Relaxed structures: CaSnO3

In CaSnO3, a fraction x of the Sn atoms was replaced by Hf. Every composition used one cell of 20 atoms with 4 of these sites, and the atoms and the lattice relaxed.

CaSnO3 (Pnma), relaxed in LDA (VASP):
{"group": "Pnma", "cell": {"a": 5.649, "b": 7.819, "c": 5.455}, "sites": [["Ca", "4c", 0.0567, 0.25, 0.984], ["O", "4c", 0.0428, 0.75, 0.6097], ["O", "8d", 0.1998, 0.5574, 0.1958], ["Sn", "4b", 0, 0, 0.5]]}

CaHfO3 (Pnma), relaxed in LDA (VASP):
{"group": "Pnma", "cell": {"a": 5.662, "b": 7.849, "c": 5.473}, "sites": [["Ca", "4c", 0.0526, 0.25, 0.9857], ["Hf", "4b", 0, 0, 0.5], ["O", "4c", 0.0396, 0.75, 0.6068], ["O", "8d", 0.2012, 0.5568, 0.1984]]}
